Crystal record: WZn7 (I4/mmm)

This crystal was modelled from WPd7 (I4/mmm) by replacing Pd by Ni, then replacing Ni by Zn.

We optimised the atoms and lattice with plane-wave PBEsol in VASP, keeping the symmetry. For comparison we relaxed it with the machine-learned potential PET-OMat-S.

Computing times, on virtual CPUs of a shared Intel Xeon server
Method | k-points | One run
PBEsol (VASP) | 10×10×10 | not given
r2SCAN (GPAW) | 10×10×10 | 28 min on 8 CPUs
v2-sregTM (VASP) | 10×10×10 | not given
PET-OMat-S | n/a | under 1 s on 1 CPU
One run is the wall time to compute the 8-atom cell from scratch, at fixed geometry with those k-points, plus any analysis of its bands, orbitals and charges, which differs between methods.

The density of states is a broadened average over interpolated bands, and can be 20% or more from the value at the Fermi level itself.

data_WZn7
_symmetry_space_group_name_H-M 'I4/mmm'
_symmetry_Int_Tables_number 139
_cell_length_a 3.851
_cell_length_b 3.851
_cell_length_c 14.942
_cell_angle_alpha 90
_cell_angle_beta 90
_cell_angle_gamma 90
loop_
_atom_site_label
_atom_site_fract_x
_atom_site_fract_y
_atom_site_fract_z
Zn1 0 0 0.5
Zn2 0 0 0.2464
Zn3 0 0.5 0.1276
W1 0 0 0

Property | Method and value
Formation energy (eV/atom) | PBEsol gives 0.093, PET-OMat-S gives 0.096
Volume per atom (Å³) | PBEsol gives 13.85, PET-OMat-S gives 14.66
Bulk modulus (GPa) | PET-OMat-S gives 114
Density of states at E_F (states/eV per atom) | PBEsol gives 0.26

It has no band gap in PBEsol, and the states at the Fermi level are mainly W d and Zn p.

At 0 K, PET-OMat-S finds no imaginary vibration in a supercell of 32 atoms. In PBEsol it is unstable against its elements.